Relaxed structures: VWGe2Si2

Biaxial strain was applied to VWGe2Si2 in the (001) plane. Positive strain is tensile. Indices refer to the conventional cell of the ordered crystal (P4/mmm). The atoms and the rest of the lattice relaxed, so that the only stress is the imposed one.

VWGe2Si2 (P4/mmm), relaxed in optB86b-vdW (VASP):
{"group": "P4/mmm", "cell": {"a": 3.25, "c": 8.035}, "sites": [["Ge", "2g", 0, 0, 0.3267], ["Si", "2h", 0.5, 0.5, 0.1531], ["V", "1a", 0, 0, 0], ["W", "1d", 0.5, 0.5, 0.5]]}

VWGe2Si2 (P4/mmm), relaxed in optB88-vdW (CP2K):
{"group": "P4/mmm", "cell": {"a": 3.284, "c": 8.088}, "sites": [["Ge", "2g", 0, 0, 0.3273], ["Si", "2h", 0.5, 0.5, 0.1517], ["V", "1a", 0, 0, 0], ["W", "1d", 0.5, 0.5, 0.5]]}

VWGe2Si2 (P4/mmm), -2% biaxial strain in the (001) plane, relaxed in r2SCAN (VASP):
{"group": "P4/mmm", "cell": {"a": 3.168, "c": 8.034}, "sites": [["Ge", "2g", 0, 0, 0.3255], ["Si", "2h", 0.5, 0.5, 0.1529], ["V", "1a", 0, 0, 0], ["W", "1d", 0.5, 0.5, 0.5]]}

VWGe2Si2 (P4/mmm), -2% biaxial strain in the (001) plane, relaxed in PBEsol (Quantum ESPRESSO):
{"group": "P4/mmm", "cell": {"a": 3.153, "c": 8.038}, "sites": [["Ge", "2g", 0, 0, 0.3253], ["Si", "2h", 0.5, 0.5, 0.153], ["V", "1a", 0, 0, 0], ["W", "1d", 0.5, 0.5, 0.5]]}

VWGe2Si2 (P4/mmm), -2% biaxial strain in the (001) plane, relaxed in optB86b-vdW (VASP):
{"group": "P4/mmm", "cell": {"a": 3.185, "c": 8.118}, "sites": [["Ge", "2g", 0, 0, 0.326], ["Si", "2h", 0.5, 0.5, 0.152], ["V", "1a", 0, 0, 0], ["W", "1d", 0.5, 0.5, 0.5]]}

VWGe2Si2 (P4/mmm), -2% biaxial strain in the (001) plane, relaxed in optB88-vdW (CP2K):
{"group": "P4/mmm", "cell": {"a": 3.218, "c": 8.167}, "sites": [["Ge", "2g", 0, 0, 0.3267], ["Si", "2h", 0.5, 0.5, 0.1506], ["V", "1a", 0, 0, 0], ["W", "1d", 0.5, 0.5, 0.5]]}

VWGe2Si2 (P4/mmm), -1% biaxial strain in the (001) plane, relaxed in r2SCAN (VASP):
{"group": "P4/mmm", "cell": {"a": 3.2, "c": 7.994}, "sites": [["Ge", "2g", 0, 0, 0.326], ["Si", "2h", 0.5, 0.5, 0.1535], ["V", "1a", 0, 0, 0], ["W", "1d", 0.5, 0.5, 0.5]]}

VWGe2Si2 (P4/mmm), -1% biaxial strain in the (001) plane, relaxed in PBEsol (Quantum ESPRESSO):
{"group": "P4/mmm", "cell": {"a": 3.185, "c": 7.995}, "sites": [["Ge", "2g", 0, 0, 0.3258], ["Si", "2h", 0.5, 0.5, 0.1536], ["V", "1a", 0, 0, 0], ["W", "1d", 0.5, 0.5, 0.5]]}

VWGe2Si2 (P4/mmm), -1% biaxial strain in the (001) plane, relaxed in optB86b-vdW (VASP):
{"group": "P4/mmm", "cell": {"a": 3.218, "c": 8.074}, "sites": [["Ge", "2g", 0, 0, 0.3263], ["Si", "2h", 0.5, 0.5, 0.1526], ["V", "1a", 0, 0, 0], ["W", "1d", 0.5, 0.5, 0.5]]}

VWGe2Si2 (P4/mmm), -1% biaxial strain in the (001) plane, relaxed in optB88-vdW (CP2K):
{"group": "P4/mmm", "cell": {"a": 3.251, "c": 8.124}, "sites": [["Ge", "2g", 0, 0, 0.327], ["Si", "2h", 0.5, 0.5, 0.1512], ["V", "1a", 0, 0, 0], ["W", "1d", 0.5, 0.5, 0.5]]}

VWGe2Si2 (P4/mmm), +1% biaxial strain in the (001) plane, relaxed in r2SCAN (VASP):
{"group": "P4/mmm", "cell": {"a": 3.265, "c": 7.927}, "sites": [["Ge", "2g", 0, 0, 0.3267], ["Si", "2h", 0.5, 0.5, 0.1544], ["V", "1a", 0, 0, 0], ["W", "1d", 0.5, 0.5, 0.5]]}

VWGe2Si2 (P4/mmm), +1% biaxial strain in the (001) plane, relaxed in PBEsol (Quantum ESPRESSO):
{"group": "P4/mmm", "cell": {"a": 3.25, "c": 7.923}, "sites": [["Ge", "2g", 0, 0, 0.3265], ["Si", "2h", 0.5, 0.5, 0.1546], ["V", "1a", 0, 0, 0], ["W", "1d", 0.5, 0.5, 0.5]]}

VWGe2Si2 (P4/mmm), +1% biaxial strain in the (001) plane, relaxed in optB86b-vdW (VASP):
{"group": "P4/mmm", "cell": {"a": 3.283, "c": 8.0}, "sites": [["Ge", "2g", 0, 0, 0.327], ["Si", "2h", 0.5, 0.5, 0.1537], ["V", "1a", 0, 0, 0], ["W", "1d", 0.5, 0.5, 0.5]]}

VWGe2Si2 (P4/mmm), +1% biaxial strain in the (001) plane, relaxed in optB88-vdW (CP2K):
{"group": "P4/mmm", "cell": {"a": 3.317, "c": 8.054}, "sites": [["Ge", "2g", 0, 0, 0.3276], ["Si", "2h", 0.5, 0.5, 0.1522], ["V", "1a", 0, 0, 0], ["W", "1d", 0.5, 0.5, 0.5]]}

VWGe2Si2 (P4/mmm), +2% biaxial strain in the (001) plane, relaxed in r2SCAN (VASP):
{"group": "P4/mmm", "cell": {"a": 3.297, "c": 7.898}, "sites": [["Ge", "2g", 0, 0, 0.327], ["Si", "2h", 0.5, 0.5, 0.1548], ["V", "1a", 0, 0, 0], ["W", "1d", 0.5, 0.5, 0.5]]}

VWGe2Si2 (P4/mmm), +2% biaxial strain in the (001) plane, relaxed in PBEsol (Quantum ESPRESSO):
{"group": "P4/mmm", "cell": {"a": 3.282, "c": 7.891}, "sites": [["Ge", "2g", 0, 0, 0.3268], ["Si", "2h", 0.5, 0.5, 0.1551], ["V", "1a", 0, 0, 0], ["W", "1d", 0.5, 0.5, 0.5]]}

VWGe2Si2 (P4/mmm), +2% biaxial strain in the (001) plane, relaxed in optB86b-vdW (VASP):
{"group": "P4/mmm", "cell": {"a": 3.315, "c": 7.968}, "sites": [["Ge", "2g", 0, 0, 0.3273], ["Si", "2h", 0.5, 0.5, 0.1541], ["V", "1a", 0, 0, 0], ["W", "1d", 0.5, 0.5, 0.5]]}

VWGe2Si2 (P4/mmm), +2% biaxial strain in the (001) plane, relaxed in optB88-vdW (CP2K):
{"group": "P4/mmm", "cell": {"a": 3.35, "c": 8.022}, "sites": [["Ge", "2g", 0, 0, 0.3279], ["Si", "2h", 0.5, 0.5, 0.1526], ["V", "1a", 0, 0, 0], ["W", "1d", 0.5, 0.5, 0.5]]}

VWGe2Si2 (P4/mmm), +2% biaxial strain in the (001) plane, other dimensions held, relaxed in r2SCAN (VASP):
{"group": "P4/mmm", "cell": {"a": 3.297, "c": 7.96}, "sites": [["Ge", "2g", 0, 0, 0.3273], ["Si", "2h", 0.5, 0.5, 0.1545], ["V", "1a", 0, 0, 0], ["W", "1d", 0.5, 0.5, 0.5]]}

VWGe2Si2 (P4/mmm), +2% biaxial strain in the (001) plane, other dimensions held, relaxed in PBEsol (Quantum ESPRESSO):
{"group": "P4/mmm", "cell": {"a": 3.282, "c": 7.957}, "sites": [["Ge", "2g", 0, 0, 0.3271], ["Si", "2h", 0.5, 0.5, 0.1547], ["V", "1a", 0, 0, 0], ["W", "1d", 0.5, 0.5, 0.5]]}

VWGe2Si2 (P4/mmm), +2% biaxial strain in the (001) plane, other dimensions held, relaxed in optB86b-vdW (VASP):
{"group": "P4/mmm", "cell": {"a": 3.315, "c": 8.035}, "sites": [["Ge", "2g", 0, 0, 0.3276], ["Si", "2h", 0.5, 0.5, 0.1537], ["V", "1a", 0, 0, 0], ["W", "1d", 0.5, 0.5, 0.5]]}

VWGe2Si2 (P4/mmm), +2% biaxial strain in the (001) plane, other dimensions held, relaxed in optB88-vdW (CP2K):
{"group": "P4/mmm", "cell": {"a": 3.35, "c": 8.088}, "sites": [["Ge", "2g", 0, 0, 0.3282], ["Si", "2h", 0.5, 0.5, 0.1521], ["V", "1a", 0, 0, 0], ["W", "1d", 0.5, 0.5, 0.5]]}
